Relaxed structures: Sr4In2N

In Sr4In2N, one N atom in 4 was replaced by B or P. All runs used one cell of 28 atoms, in which the atoms and the lattice relaxed.

Sr4In2N (I41/amd), relaxed in HSEsol:
{"group": "I4_1/amd", "origin": 2, "cell": {"a": 5.185, "c": 30.384}, "sites": [["In", "8e", 0, 0.25, 0.2829], ["N", "4a", 0, 0.25, 0.875], ["Sr", "8e", 0, 0.25, 0.1256], ["Sr", "8e", 0, 0.25, 0.7932]]}

Sr4In2N (I41/amd), relaxed in HSE06:
{"group": "I4_1/amd", "origin": 2, "cell": {"a": 5.245, "c": 30.795}, "sites": [["In", "8e", 0, 0.25, 0.2829], ["N", "4a", 0, 0.25, 0.875], ["Sr", "8e", 0, 0.25, 0.1252], ["Sr", "8e", 0, 0.25, 0.7935]]}

B substituting for N in Sr4In2N (I41/amd), 1 in 4, relaxed in r2SCAN:
{"group": "C222", "cell": {"a": 7.498, "b": 30.945, "c": 7.502}, "sites": [["B", "2c", 0, 0.5, 0.5], ["In", "4g", 0, 0.4054, 0], ["In", "4h", 0, 0.0918, 0.5], ["In", "8l", 0.2489, 0.1607, 0.7546], ["N", "2a", 0, 0, 0], ["N", "4k", 0.25, 0.25, 0.2509], ["Sr", "4g", 0, 0.0836, 0], ["Sr", "4g", 0, 0.2522, 0], ["Sr", "4h", 0, 0.2521, 0.5], ["Sr", "4h", 0, 0.4102, 0.5], ["Sr", "8l", 0.2381, 0.1694, 0.249], ["Sr", "8l", 0.2415, 0.0008, 0.242]]}

B substituting for N in Sr4In2N (I41/amd), 1 in 4, relaxed in PBEsol:
{"group": "C222", "cell": {"a": 7.41, "b": 30.523, "c": 7.412}, "sites": [["B", "2c", 0, 0.5, 0.5], ["In", "4g", 0, 0.4066, 0], ["In", "4h", 0, 0.0916, 0.5], ["In", "8l", 0.2481, 0.161, 0.7539], ["N", "2a", 0, 0, 0], ["N", "4k", 0.25, 0.25, 0.2505], ["Sr", "4g", 0, 0.0837, 0], ["Sr", "4g", 0, 0.2519, 0], ["Sr", "4h", 0, 0.2513, 0.5], ["Sr", "4h", 0, 0.4104, 0.5], ["Sr", "8l", 0.2411, 0.169, 0.2486], ["Sr", "8l", 0.2419, 0.0006, 0.2421]]}

B substituting for N in Sr4In2N (I41/amd), 1 in 4, relaxed in HSEsol:
{"group": "C222", "cell": {"a": 7.408, "b": 30.717, "c": 7.442}, "sites": [["B", "2a", 0, 0, 0], ["In", "4g", 0, 0.4087, 0], ["In", "4h", 0, 0.0977, 0.5], ["In", "8l", 0.2488, 0.16, 0.7426], ["N", "2c", 0, 0.5, 0.5], ["N", "4k", 0.25, 0.25, 0.2478], ["Sr", "4g", 0, 0.0905, 0], ["Sr", "4g", 0, 0.2459, 0], ["Sr", "4h", 0, 0.2459, 0.5], ["Sr", "4h", 0, 0.4169, 0.5], ["Sr", "8l", 0.2285, 0.33, 0.2488], ["Sr", "8l", 0.2415, 0.4999, 0.2576]]}

B substituting for N in Sr4In2N (I41/amd), 1 in 4, relaxed in HSE06:
{"group": "C222", "cell": {"a": 7.499, "b": 31.182, "c": 7.53}, "sites": [["B", "2c", 0, 0.5, 0.5], ["In", "4g", 0, 0.4024, 0], ["In", "4h", 0, 0.0919, 0.5], ["In", "8l", 0.249, 0.3399, 0.7568], ["N", "2a", 0, 0, 0], ["N", "4k", 0.25, 0.25, 0.252], ["Sr", "4g", 0, 0.0828, 0], ["Sr", "4g", 0, 0.2534, 0], ["Sr", "4h", 0, 0.254, 0.5], ["Sr", "4h", 0, 0.4101, 0.5], ["Sr", "8l", 0.2303, 0.1704, 0.2506], ["Sr", "8l", 0.2418, 0.0008, 0.2425]]}

P substituting for N in Sr4In2N (I41/amd), 1 in 4, relaxed in r2SCAN:
{"group": "C222", "cell": {"a": 7.584, "b": 31.0, "c": 7.575}, "sites": [["In", "4g", 0, 0.4043, 0], ["In", "4h", 0, 0.0923, 0.5], ["In", "8l", 0.2491, 0.1614, 0.7545], ["N", "2a", 0, 0, 0], ["N", "4k", 0.25, 0.25, 0.2509], ["P", "2c", 0, 0.5, 0.5], ["Sr", "4g", 0, 0.0845, 0], ["Sr", "4g", 0, 0.2535, 0], ["Sr", "4h", 0, 0.2528, 0.5], ["Sr", "4h", 0, 0.4078, 0.5], ["Sr", "8l", 0.2329, 0.1701, 0.2474], ["Sr", "8l", 0.2354, 0.0012, 0.2365]]}

P substituting for N in Sr4In2N (I41/amd), 1 in 4, relaxed in PBEsol:
{"group": "C222", "cell": {"a": 7.503, "b": 30.557, "c": 7.494}, "sites": [["In", "4g", 0, 0.4051, 0], ["In", "4h", 0, 0.0918, 0.5], ["In", "8l", 0.2482, 0.1617, 0.7546], ["N", "2a", 0, 0, 0], ["N", "4k", 0.25, 0.25, 0.2508], ["P", "2c", 0, 0.5, 0.5], ["Sr", "4g", 0, 0.0846, 0], ["Sr", "4g", 0, 0.2536, 0], ["Sr", "4h", 0, 0.2527, 0.5], ["Sr", "4h", 0, 0.4075, 0.5], ["Sr", "8l", 0.233, 0.1697, 0.2467], ["Sr", "8l", 0.2357, 0.0007, 0.2365]]}

P substituting for N in Sr4In2N (I41/amd), 1 in 4, relaxed in HSEsol:
{"group": "C222", "cell": {"a": 7.51, "b": 30.724, "c": 7.499}, "sites": [["In", "4g", 0, 0.4029, 0], ["In", "4h", 0, 0.0924, 0.5], ["In", "8l", 0.2497, 0.1608, 0.7555], ["N", "2a", 0, 0, 0], ["N", "4k", 0.25, 0.25, 0.2515], ["P", "2c", 0, 0.5, 0.5], ["Sr", "4g", 0, 0.0842, 0], ["Sr", "4g", 0, 0.2542, 0], ["Sr", "4h", 0, 0.2533, 0.5], ["Sr", "4h", 0, 0.4079, 0.5], ["Sr", "8l", 0.2299, 0.1704, 0.2483], ["Sr", "8l", 0.2349, 0.0004, 0.2368]]}

P substituting for N in Sr4In2N (I41/amd), 1 in 4, relaxed in HSE06:
{"group": "C222", "cell": {"a": 7.591, "b": 31.171, "c": 7.582}, "sites": [["In", "4g", 0, 0.4034, 0], ["In", "4h", 0, 0.0929, 0.5], ["In", "8l", 0.2495, 0.1608, 0.7546], ["N", "2a", 0, 0, 0], ["N", "4k", 0.25, 0.25, 0.251], ["P", "2c", 0, 0.5, 0.5], ["Sr", "4g", 0, 0.0841, 0], ["Sr", "4g", 0, 0.2534, 0], ["Sr", "4h", 0, 0.253, 0.5], ["Sr", "4h", 0, 0.4083, 0.5], ["Sr", "8l", 0.2326, 0.1707, 0.2479], ["Sr", "8l", 0.2352, 0.001, 0.2366]]}
